Relaxed structures: AgFeAs

Films of AgFeAs with (001) faces were cut to different thicknesses. Each has the bulk's composition, and bare surfaces. Indices refer to the conventional cell of the ordered crystal (P4/nmm). The in-plane lattice was held at the bulk's, and all atoms relaxed.

The (001) surface of AgFeAs (P4/nmm), 6.0 Å film, relaxed in PBEsol (Quantum ESPRESSO) (doubtful):
6
Lattice="3.8414 0 0 0 3.8414 0 0 0 17.2342" pbc="T T F"
Ag 1.921 0 6.705
As 0 1.921 7.219
Fe 0 0 8.617
Fe 1.921 1.921 8.617
As 1.921 0 10.015
Ag 0 1.921 10.53

The (001) surface of AgFeAs (P4/nmm), 12.0 Å film, relaxed in PBEsol (Quantum ESPRESSO) (doubtful):
12
Lattice="3.8414 0 0 0 3.8414 0 0 0 23.2399" pbc="T T F"
Ag 1.921 0 6.687
As 0 1.921 7.222
Fe 0 0 8.61
Fe 1.921 1.921 8.61
As 1.921 0 9.93
Ag 0 1.921 10.714
Ag 1.921 0 12.526
As 0 1.921 13.31
Fe 0 0 14.63
Fe 1.921 1.921 14.63
As 1.921 0 16.018
Ag 0 1.921 16.553

The (001) surface of AgFeAs (P4/nmm), 18.0 Å film, relaxed in PBEsol (Quantum ESPRESSO) (doubtful):
18
Lattice="3.8414 0 0 0 3.8414 0 0 0 29.2455" pbc="T T F"
Ag 1.921 0 6.681
As 0 1.921 7.218
Fe 0 0 8.606
Fe 1.921 1.921 8.606
As 1.921 0 9.922
Ag 0 1.921 10.716
Ag 1.921 0 12.514
As 0 1.921 13.313
Fe 0 0 14.623
Fe 1.921 1.921 14.623
As 1.921 0 15.932
Ag 0 1.921 16.732
Ag 1.921 0 18.529
As 0 1.921 19.323
Fe 0 0 20.64
Fe 1.921 1.921 20.64
As 1.921 0 22.027
Ag 0 1.921 22.564
